Computed properties of H2Cd2SiO5 (Imm2)

H2Cd2SiO5 was modelled from H2Zn2SiO5 (Imm2) by replacing Zn by Cd.

r2SCAN: meta-GGA DFT (VASP), gave the structure
HSE06@PBE: hybrid DFT (GPAW), at the r2SCAN geometry
PBEsol: plane-wave DFT (VASP), relaxed for itself

Computing times, on virtual CPUs of a shared Intel Xeon server
Method | k-points | One run
r2SCAN (VASP) | 5×5×5 | not given
r2SCAN (GPAW) | 5×5×5 | 38 min on 8 CPUs
PBEsol (VASP) | 5×5×5 | not given
revTPSS (VASP) | 5×5×5 | not given
HSE06@PBE (GPAW) | 3×3×3 | 6.9 min on 8 CPUs
One run is the wall time to compute the 20-atom cell from scratch, at fixed geometry with those k-points, plus any analysis of its bands, orbitals and charges, which differs between methods.

A machine-learned potential finds that this structure, once disturbed, distorts and gains at least 17 meV per atom.

data_H2Cd2SiO5
_symmetry_space_group_name_H-M 'Imm2'
_symmetry_Int_Tables_number 44
_cell_length_a 8.918
_cell_length_b 11.679
_cell_length_c 5.388
_cell_angle_alpha 90
_cell_angle_beta 90
_cell_angle_gamma 90
loop_
_atom_site_label
_atom_site_fract_x
_atom_site_fract_y
_atom_site_fract_z
H1 0.1091 0 0.3165
H2 0.0839 0 0.8394
O1 0.1526 0.3083 0.3816
O2 0 0.347 0.7944
O3 0.1702 0 0.4652
O4 0 0.5 0.4144
O5 0 0 0.9549
Si1 0 0.3644 0.4955
Cd1 0.2876 0.161 0.494

Band gap (eV): r2SCAN gives 2.73, HSE06@PBE gives 3.91, PBEsol gives 2.21
Formation energy (eV/atom): r2SCAN gives −1.716, PBEsol gives −1.609
Volume per atom (Å³): r2SCAN gives 14.03, PBEsol gives 13.93
Harmonic-mean electron mass (m_e): r2SCAN gives 0.416, PBEsol gives 0.391

In r2SCAN the gap is indirect; the valence edge is mainly O p; the conduction edge is mainly Cd s and O s.

At 0 K, the machine-learned potential MACE-MPA-0 finds it unstable, with imaginary vibration at the zone centre (down to 112i cm⁻¹).